Relaxed structures: Cs6H4IBr

In Cs6H4IBr, every Cs atom was replaced by Na, K or Rb. Each began in the structure of Cs6H4IBr, and the atoms and the lattice relaxed within its symmetry.

Cs6H4IBr (C2/m), relaxed in HSE06 (our DFT code):
{"group": "C2/m", "cell": {"a": 25.29, "b": 4.814, "c": 8.347, "beta": 109.2}, "sites": [["Br", "2a", 0, 0, 0], ["Cs", "4i", 0.0993, 0.5, 0.9434], ["Cs", "4i", 0.1037, 0, 0.4267], ["Cs", "4i", 0.2484, 0.5, 0.7527], ["H", "4i", 0.1751, 0, 0.8442], ["H", "4i", 0.1765, 0.5, 0.3413], ["I", "2d", 0, 0.5, 0.5]]}

Cs6H4IBr (C2/m), relaxed in optB88-vdW (SIESTA):
{"group": "C2/m", "cell": {"a": 24.898, "b": 4.725, "c": 8.182, "beta": 109.11}, "sites": [["Br", "2a", 0, 0, 0], ["Cs", "4i", 0.1009, 0.5, 0.9463], ["Cs", "4i", 0.1056, 0, 0.4277], ["Cs", "4i", 0.2481, 0.5, 0.7526], ["H", "4i", 0.1747, 0, 0.8439], ["H", "4i", 0.1782, 0.5, 0.3432], ["I", "2d", 0, 0.5, 0.5]]}

Na6H4IBr (C2/m), relaxed in PBEsol (our DFT code):
{"group": "C2/m", "cell": {"a": 19.639, "b": 3.829, "c": 6.63, "beta": 109.63}, "sites": [["Br", "2a", 0, 0, 0], ["H", "4i", 0.1784, 0.5, 0.3401], ["H", "4i", 0.1796, 0, 0.8513], ["I", "2d", 0, 0.5, 0.5], ["Na", "4i", 0.1042, 0.5, 0.9523], ["Na", "4i", 0.1096, 0, 0.4282], ["Na", "4i", 0.2476, 0.5, 0.7605]]}

Na6H4IBr (C2/m), relaxed in HSE06 (our DFT code):
{"group": "C2/m", "cell": {"a": 19.744, "b": 3.854, "c": 6.714, "beta": 109.56}, "sites": [["Br", "2a", 0, 0, 0], ["H", "4i", 0.1777, 0.5, 0.337], ["H", "4i", 0.18, 0, 0.8525], ["I", "2d", 0, 0.5, 0.5], ["Na", "4i", 0.1037, 0.5, 0.9505], ["Na", "4i", 0.1091, 0, 0.4244], ["Na", "4i", 0.2479, 0.5, 0.7636]]}

Na6H4IBr (C2/m), relaxed in optB88-vdW (SIESTA):
{"group": "C2/m", "cell": {"a": 19.74, "b": 3.863, "c": 6.705, "beta": 109.67}, "sites": [["Br", "2a", 0, 0, 0], ["H", "4i", 0.1779, 0.5, 0.3386], ["H", "4i", 0.1799, 0, 0.8523], ["I", "2d", 0, 0.5, 0.5], ["Na", "4i", 0.1044, 0.5, 0.9521], ["Na", "4i", 0.1097, 0, 0.4261], ["Na", "4i", 0.2473, 0.5, 0.7622]]}

K6H4IBr (C2/m), relaxed in PBEsol (our DFT code):
{"group": "C2/m", "cell": {"a": 22.368, "b": 4.27, "c": 7.397, "beta": 109.21}, "sites": [["Br", "2a", 0, 0, 0], ["H", "4i", 0.1763, 0, 0.8464], ["H", "4i", 0.1772, 0.5, 0.3414], ["I", "2d", 0, 0.5, 0.5], ["K", "4i", 0.1007, 0.5, 0.9459], ["K", "4i", 0.1053, 0, 0.4272], ["K", "4i", 0.248, 0.5, 0.7538]]}

K6H4IBr (C2/m), relaxed in HSE06 (our DFT code):
{"group": "C2/m", "cell": {"a": 22.7, "b": 4.339, "c": 7.522, "beta": 109.25}, "sites": [["Br", "2a", 0, 0, 0], ["H", "4i", 0.1766, 0, 0.8466], ["H", "4i", 0.1767, 0.5, 0.3408], ["I", "2d", 0, 0.5, 0.5], ["K", "4i", 0.1004, 0.5, 0.9453], ["K", "4i", 0.105, 0, 0.4269], ["K", "4i", 0.2481, 0.5, 0.7543]]}

K6H4IBr (C2/m), relaxed in optB88-vdW (SIESTA):
{"group": "C2/m", "cell": {"a": 22.416, "b": 4.3, "c": 7.441, "beta": 109.29}, "sites": [["Br", "2a", 0, 0, 0], ["H", "4i", 0.1765, 0, 0.8468], ["H", "4i", 0.1777, 0.5, 0.3419], ["I", "2d", 0, 0.5, 0.5], ["K", "4i", 0.1018, 0.5, 0.9472], ["K", "4i", 0.1063, 0, 0.428], ["K", "4i", 0.2478, 0.5, 0.7536]]}

Rb6H4IBr (C2/m), relaxed in PBEsol (our DFT code):
{"group": "C2/m", "cell": {"a": 23.509, "b": 4.471, "c": 7.75, "beta": 109.16}, "sites": [["Br", "2a", 0, 0, 0], ["H", "4i", 0.1755, 0, 0.8452], ["H", "4i", 0.177, 0.5, 0.3415], ["I", "2d", 0, 0.5, 0.5], ["Rb", "4i", 0.1, 0.5, 0.9448], ["Rb", "4i", 0.1045, 0, 0.4268], ["Rb", "4i", 0.2482, 0.5, 0.753]]}

Rb6H4IBr (C2/m), relaxed in r2SCAN+rVV10 (our DFT code):
{"group": "C2/m", "cell": {"a": 23.437, "b": 4.497, "c": 7.781, "beta": 109.27}, "sites": [["Br", "2a", 0, 0, 0], ["H", "4i", 0.1756, 0, 0.8458], ["H", "4i", 0.178, 0.5, 0.3423], ["I", "2d", 0, 0.5, 0.5], ["Rb", "4i", 0.1009, 0.5, 0.9465], ["Rb", "4i", 0.1056, 0, 0.4272], ["Rb", "4i", 0.2478, 0.5, 0.7527]]}

Rb6H4IBr (C2/m), relaxed in HSE06 (our DFT code):
{"group": "C2/m", "cell": {"a": 23.917, "b": 4.556, "c": 7.901, "beta": 109.21}, "sites": [["Br", "2a", 0, 0, 0], ["H", "4i", 0.1758, 0, 0.8454], ["H", "4i", 0.1764, 0.5, 0.3408], ["I", "2d", 0, 0.5, 0.5], ["Rb", "4i", 0.0996, 0.5, 0.9439], ["Rb", "4i", 0.104, 0, 0.4265], ["Rb", "4i", 0.2483, 0.5, 0.7534]]}

Rb6H4IBr (C2/m), relaxed in optB88-vdW (SIESTA):
{"group": "C2/m", "cell": {"a": 23.629, "b": 4.505, "c": 7.8, "beta": 109.19}, "sites": [["Br", "2a", 0, 0, 0], ["H", "4i", 0.1757, 0, 0.8453], ["H", "4i", 0.1776, 0.5, 0.342], ["I", "2d", 0, 0.5, 0.5], ["Rb", "4i", 0.101, 0.5, 0.946], ["Rb", "4i", 0.1055, 0, 0.4276], ["Rb", "4i", 0.248, 0.5, 0.7528]]}

Rb6H4IBr (C2/m), held on the lattice of Cs6H4IBr, relaxed in r2SCAN (our DFT code):
{"group": "C2/m", "cell": {"a": 25.045, "b": 4.802, "c": 8.313, "beta": 109.3}, "sites": [["Br", "2a", 0, 0, 0], ["H", "4i", 0.172, 0.5, 0.3349], ["H", "4i", 0.1757, 0, 0.8466], ["I", "2d", 0, 0.5, 0.5], ["Rb", "4i", 0.0952, 0.5, 0.9407], ["Rb", "4i", 0.0996, 0, 0.4204], ["Rb", "4i", 0.2485, 0.5, 0.7576]]}

Rb6H4IBr (C2/m), held on the lattice of Cs6H4IBr, relaxed in PBEsol (our DFT code):
{"group": "C2/m", "cell": {"a": 24.698, "b": 4.696, "c": 8.138, "beta": 109.17}, "sites": [["Br", "2a", 0, 0, 0], ["H", "4i", 0.1726, 0.5, 0.336], ["H", "4i", 0.1756, 0, 0.8459], ["I", "2d", 0, 0.5, 0.5], ["Rb", "4i", 0.0957, 0.5, 0.9407], ["Rb", "4i", 0.1, 0, 0.4216], ["Rb", "4i", 0.2486, 0.5, 0.7566]]}

Rb6H4IBr (C2/m), held on the lattice of Cs6H4IBr, relaxed in HSE06 (our DFT code):
{"group": "C2/m", "cell": {"a": 25.28, "b": 4.815, "c": 8.351, "beta": 109.21}, "sites": [["Br", "2a", 0, 0, 0], ["H", "4i", 0.1704, 0.5, 0.3312], ["H", "4i", 0.1769, 0, 0.8486], ["I", "2d", 0, 0.5, 0.5], ["Rb", "4i", 0.0948, 0.5, 0.9402], ["Rb", "4i", 0.0992, 0, 0.4189], ["Rb", "4i", 0.249, 0.5, 0.7616]]}

Rb6H4IBr (C2/m), held on the lattice of Cs6H4IBr, relaxed in optB88-vdW (SIESTA):
{"group": "C2/m", "cell": {"a": 24.897, "b": 4.726, "c": 8.185, "beta": 109.12}, "sites": [["Br", "2a", 0, 0, 0], ["H", "4i", 0.1735, 0.5, 0.3378], ["H", "4i", 0.1751, 0, 0.8449], ["I", "2d", 0, 0.5, 0.5], ["Rb", "4i", 0.0966, 0.5, 0.9417], ["Rb", "4i", 0.1009, 0, 0.423], ["Rb", "4i", 0.2484, 0.5, 0.755]]}
